Relaxed structures: AgCu3Cl2Br2

The amount of Te in AgCu3Cl2Br2 was varied, by putting it in place of one Br atom (next to 4 Cu) in cells of 32 and 16 atoms. In each cell the atoms and the lattice relaxed.

AgCu3Cl2Br2 (Pm), relaxed in PBEsol (VASP):
{"group": "Pm", "cell": {"a": 6.487, "b": 3.889, "c": 6.883, "beta": 90.72}, "sites": [["Ag", "1a", 0.1289, 0, 0.346], ["Br", "1a", 0.5318, 0, 0.336], ["Br", "1b", 0.4838, 0.5, 0.8305], ["Cl", "1a", 0.9872, 0, 0.689], ["Cl", "1b", 0.9874, 0.5, 0.1404], ["Cu", "1a", 0.6351, 0, 0.6781], ["Cu", "1b", 0.1087, 0.5, 0.8289], ["Cu", "1b", 0.637, 0.5, 0.151]]}

AgCu3Cl2Br2 (Pm), relaxed in rSCAN (GPAW):
{"group": "Pm", "cell": {"a": 6.574, "b": 3.937, "c": 6.993, "beta": 91.02}, "sites": [["Ag", "1a", 0.1282, 0, 0.349], ["Br", "1a", 0.5335, 0, 0.3348], ["Br", "1b", 0.4833, 0.5, 0.8298], ["Cl", "1a", 0.9858, 0, 0.6907], ["Cl", "1b", 0.9881, 0.5, 0.1394], ["Cu", "1a", 0.6342, 0, 0.6772], ["Cu", "1b", 0.1086, 0.5, 0.8295], ["Cu", "1b", 0.6384, 0.5, 0.1496]]}

Te substituting for Br (next to 4 Cu) in AgCu3Cl2Br2 (Pm), 12.5% Te, relaxed in PBEsol (VASP):
32
Lattice="-6.807 -6.5513 0 -6.9572 6.5353 0 -0.0751 6.5433 -7.7882" pbc="T T T"
Cu -9.082 4.052 -7.782
Cu -9.272 10.779 -7.764
Ag -11.328 7.404 -7.734
Ag -4.748 7.428 -7.743
Cl -5.862 -0.041 -5.841
Cu -8.069 0.565 -5.841
Br -8.055 3.066 -5.841
Cu -5.845 4.036 -5.841
Cu -12.761 4.167 -5.841
Cl -6.006 6.319 -5.841
Cu -8.169 7.268 -5.841
Te -8.182 9.703 -5.841
Cl -9.104 -0.002 -3.86
Ag -4.371 0.869 -3.949
Br -11.447 3.49 -3.894
Cu -9.082 4.052 -3.9
Cu -2.315 4.244 -3.919
Cl -9.035 6.339 -3.865
Ag -4.748 7.428 -3.939
Br -4.659 3.475 -3.821
Br -8.012 -3.376 -1.992
Cu -5.842 -2.333 -1.996
Cl -5.895 -0.054 -2.02
Cu -1.176 0.736 -1.956
Cu -8.058 0.728 -1.938
Br -8.087 3.167 -1.902
Cu -5.917 4.21 -1.898
Cl -5.97 6.489 -1.874
Br -4.584 -3.069 -0.073
Cl -8.96 -0.204 -0.029
Cl -2.222 0.006 -0.034
Br -4.565 3.498 0

Te substituting for Br (next to 4 Cu) in AgCu3Cl2Br2 (Pm), 25% Te, relaxed in PBEsol (VASP) (doubtful):
16
Lattice="0.0661 -6.6438 3.8667 -0.0661 6.6438 3.8667 -6.8475 -0.0171 -3.8667" pbc="T T T"
Cu -5.835 -2.127 -1.933
Cl -5.752 0.131 -1.933
Br -4.52 -3.115 -0.07
Cl -2.173 -0.113 0
Br -4.586 3.529 0.07
Ag -4.502 0.928 0.341
Te -1.045 -3.461 1.933
Cu -5.769 -2.704 1.933
Cl -5.958 -0.384 1.933
Cu -1.16 0.658 1.933
Br -1.241 3.152 1.933
Ag -4.502 0.928 3.526
Cu -2.181 -2.419 3.838
Cl -2.173 -0.113 3.866
Cu -2.247 4.225 3.895
Cu -1.136 0.748 5.8

Te substituting for Br (next to 4 Cu) in AgCu3Cl2Br2 (Pm), 25% Te, relaxed in rSCAN (GPAW):
16
Lattice="0.0926 -6.7175 3.9458 -0.0926 6.7175 3.9458 -6.9342 0.0092 -3.9458" pbc="T T T"
Cu -5.936 -2.175 -1.973
Cl -5.858 0.126 -1.973
Br -4.58 -3.102 -0.065
Cl -2.174 -0.12 -0.008
Br -4.673 3.615 0.065
Ag -4.545 0.949 0.239
Te -1.08 -3.503 1.973
Cu -5.839 -2.672 1.973
Cl -5.992 -0.319 1.973
Cu -1.217 0.674 1.973
Br -1.279 3.201 1.973
Ag -4.545 0.949 3.707
Cu -2.188 -2.464 3.898
Cl -2.174 -0.12 3.954
Cu -2.281 4.254 3.994
Cu -1.112 0.781 5.919
